Relaxed structures: Sc2FeAu

One point defect at a time was put into Sc2FeAu: Fe vacancy; Sc-on-Fe antisite; Au-on-Fe antisite. The perfect cell has 32 atoms. Its lattice was held, and the atoms relaxed.

Sc2FeAu (P4/mmm), relaxed in r2SCAN:
{"group": "P4/mmm", "cell": {"a": 3.218, "c": 6.589}, "sites": [["Au", "1d", 0.5, 0.5, 0.5], ["Fe", "1c", 0.5, 0.5, 0], ["Sc", "2g", 0, 0, 0.2243]]}

Sc2FeAu (P4/mmm), relaxed in PBEsol:
{"group": "P4/mmm", "cell": {"a": 3.159, "c": 6.648}, "sites": [["Au", "1d", 0.5, 0.5, 0.5], ["Fe", "1c", 0.5, 0.5, 0], ["Sc", "2g", 0, 0, 0.2219]]}

Sc2FeAu (P4/mmm), relaxed in r2SCAN+rVV10:
{"group": "P4/mmm", "cell": {"a": 3.209, "c": 6.55}, "sites": [["Au", "1d", 0.5, 0.5, 0.5], ["Fe", "1c", 0.5, 0.5, 0], ["Sc", "2g", 0, 0, 0.2248]]}

A neutral Fe vacancy in Sc2FeAu (P4/mmm), 32-atom cell, relaxed in r2SCAN:
{"group": "I4/mmm", "cell": {"a": 9.101, "c": 13.178}, "sites": [["Au", "4d", 0, 0.5, 0.25], ["Au", "4e", 0, 0, 0.2537], ["Au", "8f", 0.25, 0.25, 0.25], ["Fe", "2b", 0, 0, 0.5], ["Fe", "4c", 0, 0.5, 0], ["Fe", "8h", 0.2479, 0.2479, 0.5], ["Sc", "16n", 0, 0.2484, 0.1104], ["Sc", "16n", 0, 0.2496, 0.3879]]}

A neutral Fe vacancy in Sc2FeAu (P4/mmm), 32-atom cell, relaxed in PBEsol:
{"group": "I4/mmm", "cell": {"a": 8.936, "c": 13.296}, "sites": [["Au", "4d", 0, 0.5, 0.25], ["Au", "4e", 0, 0, 0.2524], ["Au", "8f", 0.25, 0.25, 0.25], ["Fe", "2b", 0, 0, 0.5], ["Fe", "4c", 0, 0.5, 0], ["Fe", "8h", 0.2478, 0.2478, 0.5], ["Sc", "16n", 0, 0.2491, 0.1094], ["Sc", "16n", 0, 0.2498, 0.3889]]}

A neutral Fe vacancy in Sc2FeAu (P4/mmm), 32-atom cell, relaxed in r2SCAN+rVV10:
{"group": "I4/mmm", "cell": {"a": 9.076, "c": 13.1}, "sites": [["Au", "4d", 0, 0.5, 0.25], ["Au", "4e", 0, 0, 0.2539], ["Au", "8f", 0.25, 0.25, 0.25], ["Fe", "2b", 0, 0, 0.5], ["Fe", "4c", 0, 0.5, 0], ["Fe", "8h", 0.2479, 0.2479, 0.5], ["Sc", "16n", 0, 0.248, 0.1106], ["Sc", "16n", 0, 0.2498, 0.3876]]}

A neutral Sc-on-Fe antisite in Sc2FeAu (P4/mmm), 32-atom cell, relaxed in r2SCAN:
{"group": "I4/mmm", "cell": {"a": 9.101, "c": 13.178}, "sites": [["Au", "4d", 0, 0.5, 0.25], ["Au", "4e", 0, 0, 0.2402], ["Au", "8f", 0.25, 0.25, 0.25], ["Fe", "2b", 0, 0, 0.5], ["Fe", "4c", 0, 0.5, 0], ["Fe", "8h", 0.2464, 0.2464, 0], ["Sc", "2a", 0, 0, 0], ["Sc", "16n", 0, 0.2457, 0.3879], ["Sc", "16n", 0, 0.2662, 0.1166]]}

A neutral Sc-on-Fe antisite in Sc2FeAu (P4/mmm), 32-atom cell, relaxed in PBEsol:
{"group": "I4/mmm", "cell": {"a": 8.936, "c": 13.296}, "sites": [["Au", "4d", 0, 0.5, 0.25], ["Au", "4e", 0, 0, 0.2397], ["Au", "8f", 0.25, 0.25, 0.25], ["Fe", "2b", 0, 0, 0.5], ["Fe", "4c", 0, 0.5, 0], ["Fe", "8h", 0.2451, 0.2451, 0], ["Sc", "2a", 0, 0, 0], ["Sc", "16n", 0, 0.2456, 0.389], ["Sc", "16n", 0, 0.2658, 0.1156]]}

A neutral Sc-on-Fe antisite in Sc2FeAu (P4/mmm), 32-atom cell, relaxed in r2SCAN+rVV10:
{"group": "I4/mmm", "cell": {"a": 9.076, "c": 13.1}, "sites": [["Au", "4d", 0, 0.5, 0.25], ["Au", "4e", 0, 0, 0.2409], ["Au", "8f", 0.25, 0.25, 0.25], ["Fe", "2b", 0, 0, 0.5], ["Fe", "4c", 0, 0.5, 0], ["Fe", "8h", 0.2464, 0.2464, 0], ["Sc", "2a", 0, 0, 0], ["Sc", "16n", 0, 0.2458, 0.3877], ["Sc", "16n", 0, 0.2659, 0.1167]]}

A neutral Au-on-Fe antisite in Sc2FeAu (P4/mmm), 32-atom cell, relaxed in r2SCAN:
{"group": "I4/mmm", "cell": {"a": 9.101, "c": 13.178}, "sites": [["Au", "2a", 0, 0, 0], ["Au", "4d", 0, 0.5, 0.25], ["Au", "4e", 0, 0, 0.2537], ["Au", "8f", 0.25, 0.25, 0.25], ["Fe", "2b", 0, 0, 0.5], ["Fe", "4c", 0, 0.5, 0], ["Fe", "8h", 0.25, 0.25, 0], ["Sc", "16n", 0, 0.2481, 0.3878], ["Sc", "16n", 0, 0.2589, 0.1162]]}

A neutral Au-on-Fe antisite in Sc2FeAu (P4/mmm), 32-atom cell, relaxed in PBEsol:
{"group": "I4/mmm", "cell": {"a": 8.936, "c": 13.296}, "sites": [["Au", "2a", 0, 0, 0], ["Au", "4d", 0, 0.5, 0.25], ["Au", "4e", 0, 0, 0.2505], ["Au", "8f", 0.25, 0.25, 0.25], ["Fe", "2b", 0, 0, 0.5], ["Fe", "4c", 0, 0.5, 0], ["Fe", "8h", 0.25, 0.25, 0.5], ["Sc", "16n", 0, 0.2475, 0.389], ["Sc", "16n", 0, 0.2597, 0.1148]]}

A neutral Au-on-Fe antisite in Sc2FeAu (P4/mmm), 32-atom cell, relaxed in r2SCAN+rVV10:
{"group": "I4/mmm", "cell": {"a": 9.076, "c": 13.1}, "sites": [["Au", "2a", 0, 0, 0], ["Au", "4d", 0, 0.5, 0.25], ["Au", "4e", 0, 0, 0.2534], ["Au", "8f", 0.25, 0.25, 0.25], ["Fe", "2b", 0, 0, 0.5], ["Fe", "4c", 0, 0.5, 0], ["Fe", "8h", 0.2499, 0.2499, 0], ["Sc", "16n", 0, 0.2481, 0.3876], ["Sc", "16n", 0, 0.2588, 0.1164]]}
